Relaxed structures: AlSb

A uniaxial stress strained AlSb along [110]. Positive strain is tensile. The atoms and the rest of the lattice relaxed, so that the only stress is the imposed one.

AlSb (P42/mnm), relaxed in SCAN+rVV10 (VASP):
{"group": "P4_2/mnm", "cell": {"a": 7.498, "c": 4.372}, "sites": [["Al", "4f", 0.1727, 0.1727, 0], ["Sb", "4g", 0.1854, 0.8146, 0]]}

AlSb (P42/mnm), relaxed in LC-ωPBE (VASP):
{"group": "P4_2/mnm", "cell": {"a": 7.368, "c": 4.34}, "sites": [["Al", "4f", 0.1729, 0.1729, 0], ["Sb", "4g", 0.1867, 0.8133, 0]]}

AlSb (P42/mnm), -0.5% uniaxial strain along [110], relaxed in r2SCAN (VASP):
{"group": "Cmmm", "cell": {"a": 10.592, "b": 10.668, "c": 4.39}, "sites": [["Al", "4g", 0.172, 0, 0], ["Al", "4j", 0, 0.3275, 0.5], ["Sb", "4h", 0.186, 0.5, 0.5], ["Sb", "4i", 0, 0.1862, 0]]}

AlSb (P42/mnm), -0.5% uniaxial strain along [110], relaxed in PBEsol (VASP):
{"group": "Cmmm", "cell": {"a": 10.572, "b": 10.648, "c": 4.381}, "sites": [["Al", "4g", 0.172, 0, 0], ["Al", "4j", 0, 0.3275, 0.5], ["Sb", "4h", 0.1858, 0.5, 0.5], ["Sb", "4i", 0, 0.186, 0]]}

AlSb (P42/mnm), -0.5% uniaxial strain along [110], relaxed in LDA (GPAW):
{"group": "Cmmm", "cell": {"a": 10.454, "b": 10.53, "c": 4.333}, "sites": [["Al", "4g", 0.1721, 0, 0], ["Al", "4j", 0, 0.3275, 0.5], ["Sb", "4h", 0.186, 0.5, 0.5], ["Sb", "4i", 0, 0.1862, 0]]}

AlSb (P42/mnm), -0.5% uniaxial strain along [110], relaxed in SCAN+rVV10 (VASP):
{"group": "Cmmm", "cell": {"a": 10.549, "b": 10.627, "c": 4.376}, "sites": [["Al", "4g", 0.1726, 0, 0], ["Al", "4j", 0, 0.327, 0.5], ["Sb", "4h", 0.1856, 0.5, 0.5], ["Sb", "4i", 0, 0.1857, 0]]}

AlSb (P42/mnm), -0.5% uniaxial strain along [110], relaxed in HSE06 (VASP):
{"group": "Cmmm", "cell": {"a": 10.581, "b": 10.656, "c": 4.377}, "sites": [["Al", "4g", 0.1727, 0, 0], ["Al", "4j", 0, 0.3269, 0.5], ["Sb", "4h", 0.185, 0.5, 0.5], ["Sb", "4i", 0, 0.1852, 0]]}

AlSb (P42/mnm), -0.5% uniaxial strain along [110], relaxed in LC-ωPBE (VASP):
{"group": "Cmmm", "cell": {"a": 10.368, "b": 10.441, "c": 4.345}, "sites": [["Al", "4g", 0.1726, 0, 0], ["Al", "4j", 0, 0.3269, 0.5], ["Sb", "4h", 0.1869, 0.5, 0.5], ["Sb", "4i", 0, 0.1871, 0]]}

AlSb (P42/mnm), -1% uniaxial strain along [110], relaxed in r2SCAN (VASP):
{"group": "Cmmm", "cell": {"a": 10.539, "b": 10.691, "c": 4.394}, "sites": [["Al", "4g", 0.1717, 0, 0], ["Al", "4j", 0, 0.3274, 0.5], ["Sb", "4h", 0.1862, 0.5, 0.5], ["Sb", "4i", 0, 0.1865, 0]]}

AlSb (P42/mnm), -1% uniaxial strain along [110], relaxed in PBEsol (VASP):
{"group": "Cmmm", "cell": {"a": 10.518, "b": 10.671, "c": 4.385}, "sites": [["Al", "4g", 0.1717, 0, 0], ["Al", "4j", 0, 0.3273, 0.5], ["Sb", "4h", 0.186, 0.5, 0.5], ["Sb", "4i", 0, 0.1864, 0]]}

AlSb (P42/mnm), -1% uniaxial strain along [110], relaxed in LDA (GPAW):
{"group": "Cmmm", "cell": {"a": 10.401, "b": 10.554, "c": 4.338}, "sites": [["Al", "4g", 0.1718, 0, 0], ["Al", "4j", 0, 0.3273, 0.5], ["Sb", "4h", 0.1862, 0.5, 0.5], ["Sb", "4i", 0, 0.1866, 0]]}

AlSb (P42/mnm), -1% uniaxial strain along [110], relaxed in SCAN+rVV10 (VASP):
{"group": "Cmmm", "cell": {"a": 10.496, "b": 10.649, "c": 4.381}, "sites": [["Al", "4g", 0.1724, 0, 0], ["Al", "4j", 0, 0.3268, 0.5], ["Sb", "4h", 0.1857, 0.5, 0.5], ["Sb", "4i", 0, 0.1861, 0]]}

AlSb (P42/mnm), -1% uniaxial strain along [110], relaxed in HSE06 (VASP):
{"group": "Cmmm", "cell": {"a": 10.528, "b": 10.677, "c": 4.381}, "sites": [["Al", "4g", 0.1724, 0, 0], ["Al", "4j", 0, 0.3268, 0.5], ["Sb", "4h", 0.1852, 0.5, 0.5], ["Sb", "4i", 0, 0.1856, 0]]}

AlSb (P42/mnm), -1% uniaxial strain along [110], relaxed in LC-ωPBE (VASP):
{"group": "Cmmm", "cell": {"a": 10.316, "b": 10.461, "c": 4.35}, "sites": [["Al", "4g", 0.1724, 0, 0], ["Al", "4j", 0, 0.3267, 0.5], ["Sb", "4h", 0.1871, 0.5, 0.5], ["Sb", "4i", 0, 0.1875, 0]]}

AlSb (P42/mnm), -1.5% uniaxial strain along [110], relaxed in r2SCAN (VASP):
{"group": "Cmmm", "cell": {"a": 10.486, "b": 10.714, "c": 4.399}, "sites": [["Al", "4g", 0.1715, 0, 0], ["Al", "4j", 0, 0.3272, 0.5], ["Sb", "4h", 0.1864, 0.5, 0.5], ["Sb", "4i", 0, 0.1869, 0]]}

AlSb (P42/mnm), -1.5% uniaxial strain along [110], relaxed in PBEsol (VASP):
{"group": "Cmmm", "cell": {"a": 10.465, "b": 10.695, "c": 4.389}, "sites": [["Al", "4g", 0.1714, 0, 0], ["Al", "4j", 0, 0.3271, 0.5], ["Sb", "4h", 0.1862, 0.5, 0.5], ["Sb", "4i", 0, 0.1868, 0]]}

AlSb (P42/mnm), -1.5% uniaxial strain along [110], relaxed in LDA (GPAW):
{"group": "Cmmm", "cell": {"a": 10.349, "b": 10.577, "c": 4.342}, "sites": [["Al", "4g", 0.1715, 0, 0], ["Al", "4j", 0, 0.3271, 0.5], ["Sb", "4h", 0.1864, 0.5, 0.5], ["Sb", "4i", 0, 0.187, 0]]}

AlSb (P42/mnm), -1.5% uniaxial strain along [110], relaxed in SCAN+rVV10 (VASP):
{"group": "Cmmm", "cell": {"a": 10.443, "b": 10.672, "c": 4.385}, "sites": [["Al", "4g", 0.1722, 0, 0], ["Al", "4j", 0, 0.3266, 0.5], ["Sb", "4h", 0.1859, 0.5, 0.5], ["Sb", "4i", 0, 0.1864, 0]]}

AlSb (P42/mnm), -1.5% uniaxial strain along [110], relaxed in HSE06 (VASP):
{"group": "Cmmm", "cell": {"a": 10.475, "b": 10.699, "c": 4.386}, "sites": [["Al", "4g", 0.1722, 0, 0], ["Al", "4j", 0, 0.3266, 0.5], ["Sb", "4h", 0.1854, 0.5, 0.5], ["Sb", "4i", 0, 0.186, 0]]}

AlSb (P42/mnm), -1.5% uniaxial strain along [110], relaxed in LC-ωPBE (VASP):
{"group": "Cmmm", "cell": {"a": 10.264, "b": 10.481, "c": 4.354}, "sites": [["Al", "4g", 0.1722, 0, 0], ["Al", "4j", 0, 0.3265, 0.5], ["Sb", "4h", 0.1874, 0.5, 0.5], ["Sb", "4i", 0, 0.1879, 0]]}

AlSb (P42/mnm), -1.5% uniaxial strain along [110], other dimensions held, relaxed in r2SCAN (VASP):
{"group": "Cmmm", "cell": {"a": 10.486, "b": 10.646, "c": 4.386}, "sites": [["Al", "4g", 0.1716, 0, 0], ["Al", "4j", 0, 0.3275, 0.5], ["Sb", "4h", 0.1867, 0.5, 0.5], ["Sb", "4i", 0, 0.1871, 0]]}

AlSb (P42/mnm), -1.5% uniaxial strain along [110], other dimensions held, relaxed in PBEsol (VASP):
{"group": "Cmmm", "cell": {"a": 10.465, "b": 10.625, "c": 4.376}, "sites": [["Al", "4g", 0.1715, 0, 0], ["Al", "4j", 0, 0.3274, 0.5], ["Sb", "4h", 0.1865, 0.5, 0.5], ["Sb", "4i", 0, 0.187, 0]]}

AlSb (P42/mnm), -1.5% uniaxial strain along [110], other dimensions held, relaxed in LDA (GPAW):
{"group": "Cmmm", "cell": {"a": 10.349, "b": 10.506, "c": 4.329}, "sites": [["Al", "4g", 0.1716, 0, 0], ["Al", "4j", 0, 0.3274, 0.5], ["Sb", "4h", 0.1867, 0.5, 0.5], ["Sb", "4i", 0, 0.1872, 0]]}

AlSb (P42/mnm), -1.5% uniaxial strain along [110], other dimensions held, relaxed in SCAN+rVV10 (VASP):
{"group": "Cmmm", "cell": {"a": 10.443, "b": 10.602, "c": 4.372}, "sites": [["Al", "4g", 0.1724, 0, 0], ["Al", "4j", 0, 0.3268, 0.5], ["Sb", "4h", 0.1861, 0.5, 0.5], ["Sb", "4i", 0, 0.1865, 0]]}

AlSb (P42/mnm), -1.5% uniaxial strain along [110], other dimensions held, relaxed in HSE06 (VASP):
{"group": "Cmmm", "cell": {"a": 10.475, "b": 10.634, "c": 4.373}, "sites": [["Al", "4g", 0.1722, 0, 0], ["Al", "4j", 0, 0.3268, 0.5], ["Sb", "4h", 0.1857, 0.5, 0.5], ["Sb", "4i", 0, 0.1861, 0]]}

AlSb (P42/mnm), -1.5% uniaxial strain along [110], other dimensions held, relaxed in LC-ωPBE (VASP):
{"group": "Cmmm", "cell": {"a": 10.264, "b": 10.42, "c": 4.34}, "sites": [["Al", "4g", 0.1723, 0, 0], ["Al", "4j", 0, 0.3268, 0.5], ["Sb", "4h", 0.1876, 0.5, 0.5], ["Sb", "4i", 0, 0.1879, 0]]}
